Crystal record: Ba3Bi6N8O6 (P-3)

This crystal was built from Ba3P6N8O6 (P-3) by replacing P by Bi.

How was it computed?
Structure relaxed by PBEsol in the program Quantum ESPRESSO. Relaxed separately: the machine-learned potential MACE-MPA-0.

Computing times, on virtual CPUs of a shared server
Method | k-points | One run
PBEsol (Quantum ESPRESSO) | 5×5×5 | 7.3 min on 16 CPUs
r2SCAN (VASP) | 5×5×5 | not given
MACE-MPA-0 | n/a | under 1 s on 1 CPU
One run is the wall time to compute the 23-atom cell from scratch, at fixed geometry with those k-points, plus any analysis of its bands, orbitals and charges, which differs between methods.

An atom moved by 1.2 Å as the cell relaxed, so its bonds may not be those that it was built with. The cell's proportions changed by 60% as it relaxed. The density of states is a broadened average over interpolated bands, and can be 20% or more from the value at the Fermi level itself. The orbitals' densities at the program's own Fermi level add up to more than the PBEsol density of states. Two such values in three are over 10% too low, and some by half.

Where are the atoms?
data_Ba3Bi6N8O6
_symmetry_space_group_name_H-M 'P-3'
_symmetry_Int_Tables_number 147
_cell_length_a 6.952
_cell_length_b 6.952
_cell_length_c 9.46
_cell_angle_alpha 90
_cell_angle_beta 90
_cell_angle_gamma 120
loop_
_atom_site_label
_atom_site_fract_x
_atom_site_fract_y
_atom_site_fract_z
N1 0.3333 0.6667 0.1837
N2 0.3463 0.2965 0.102
O1 0.3339 0.0191 0.3595
Bi1 0.0261 0.361 0.1429
Ba1 0.3333 0.6667 0.4898
Ba2 0 0 0.5

What is known of its stability?
At 0 K, MACE-MPA-0 finds no imaginary vibration at the zone centre.

What does the calculation predict?
Formation energy (eV/atom): PBEsol gives −0.260, MACE-MPA-0 gives −0.318
Volume per atom (Å³): PBEsol gives 17.21, MACE-MPA-0 gives 17.90
Bulk modulus (GPa): MACE-MPA-0 gives 79
Density of states within 0.4 eV of E_F (states/eV per atom): PBEsol gives 0.13

It has no band gap in PBEsol, and the states at the Fermi level are mainly N p and O p.